Crystal record: ScInY2O6 (R3)

ScInY2O6 was modelled from ScAlO3 (R3c; itself made from Al2O3 by substitution) by replacing 50% of the Sc by In in an ordered pattern, then replacing Al by Y.

How was it computed?
We optimised the atoms and lattice with plane-wave PBEsol in VASP, keeping the symmetry. We then ran the hybrid HSEsol (VASP) and r2SCAN (VASP) on the result. For comparison we relaxed it with the machine-learned potential SevenNet-l3i5+D3(BJ).

Computing times, on virtual CPUs of a shared server
Method | k-points | One run
PBEsol (VASP) | 6×6×6 | 3.6 min on 1 CPU
r2SCAN (VASP) | 6×6×6 | 2.8 min on 4 CPUs
HSEsol (VASP) | 3×3×3 | 5.2 min on 8 CPUs
SevenNet-l3i5+D3(BJ) | n/a | under 1 s on 1 CPU
One run is the wall time to compute the 10-atom cell from scratch, at fixed geometry with those k-points, plus any analysis of its bands, orbitals and charges, which differs between methods.

The HSEsol k-mesh misses a band edge, which was reached by a step of 0.09 eV along the PBEsol bands.

Where are the atoms?
Trigonal, R3 (No. 146, hexagonal axes), with a = 5.586 Å, c = 14.539 Å
O 9b (0.3531, 0.3023, 0.0823), 9b (0.0211, 0.2986, 0.2466)
Y 3a (0, 0, 0.8614), 3a (0, 0, 0.3627)
In 3a (0, 0, 0.6440)
Sc 3a (0, 0, 0.1453)

Y has 6 O at 2.22 to 2.34 Å; Sc has 6 O at 2.06 to 2.18 Å; In has 6 O at 2.13 to 2.26 Å.

What is known of its stability?
At 0 K, SevenNet-l3i5+D3(BJ) finds no imaginary vibration in a supercell of 80 atoms.

What does the calculation predict?
Property | Method and value
Band gap (eV) | PBEsol gives 3.81, HSEsol gives 5.40, r2SCAN gives 4.52
Formation energy (eV/atom) | PBEsol gives −3.145, SevenNet-l3i5+D3(BJ) gives −3.108
Volume per atom (Å³) | PBEsol gives 13.09, SevenNet-l3i5+D3(BJ) gives 13.37
Bulk modulus (GPa) | SevenNet-l3i5+D3(BJ) gives 149
Harmonic-mean electron mass (m_e) | PBEsol gives 0.472

In PBEsol the gap is indirect; the valence edge is mainly O p.